Relaxed structures: Al5PAs4

In Al5PAs4, every P atom was replaced by N or Sb. Each began in the structure of Al5PAs4, and the atoms and the lattice relaxed within its symmetry.

Al5PAs4 (R3m), relaxed in PBEsol+D3(BJ) (SIESTA):
{"group": "R3m", "cell": {"a": 3.975, "c": 48.669}, "sites": [["Al", "3a", 0, 0, 0], ["Al", "3a", 0, 0, 0.1984], ["Al", "3a", 0, 0, 0.4008], ["Al", "3a", 0, 0, 0.5992], ["Al", "3a", 0, 0, 0.8016], ["As", "3a", 0, 0, 0.0503], ["As", "3a", 0, 0, 0.2488], ["As", "3a", 0, 0, 0.4511], ["As", "3a", 0, 0, 0.6496], ["P", "3a", 0, 0, 0.8502]]}

Al5NAs4 (R3m), unstable to distortion according to a learned potential, relaxed in PBEsol+D3(BJ) (SIESTA):
{"group": "R3m", "cell": {"a": 3.836, "c": 47.2}, "sites": [["Al", "3a", 0, 0, 0.0002], ["Al", "3a", 0, 0, 0.1919], ["Al", "3a", 0, 0, 0.4045], ["Al", "3a", 0, 0, 0.5958], ["Al", "3a", 0, 0, 0.8094], ["As", "3a", 0, 0, 0.0518], ["As", "3a", 0, 0, 0.2434], ["As", "3a", 0, 0, 0.4561], ["As", "3a", 0, 0, 0.6475], ["N", "3a", 0, 0, 0.8494]]}

Al5SbAs4 (R3m), relaxed in PBEsol (VASP):
{"group": "R3m", "cell": {"a": 4.085, "c": 50.11}, "sites": [["Al", "3a", 0, 0, 0.2036], ["Al", "3a", 0, 0, 0.3982], ["Al", "3a", 0, 0, 0.6018], ["Al", "3a", 0, 0, 0.7962], ["Al", "3a", 0, 0, 0], ["As", "3a", 0, 0, 0.349], ["As", "3a", 0, 0, 0.5526], ["As", "3a", 0, 0, 0.7472], ["As", "3a", 0, 0, 0.9508], ["Sb", "3a", 0, 0, 0.1506]]}

Al5SbAs4 (R3m), relaxed in PBEsol+D3(BJ) (SIESTA):
{"group": "R3m", "cell": {"a": 4.07, "c": 49.913}, "sites": [["Al", "3a", 0, 0, 0.2035], ["Al", "3a", 0, 0, 0.3983], ["Al", "3a", 0, 0, 0.6017], ["Al", "3a", 0, 0, 0.7963], ["Al", "3a", 0, 0, 0], ["As", "3a", 0, 0, 0.349], ["As", "3a", 0, 0, 0.5525], ["As", "3a", 0, 0, 0.7472], ["As", "3a", 0, 0, 0.9508], ["Sb", "3a", 0, 0, 0.1507]]}
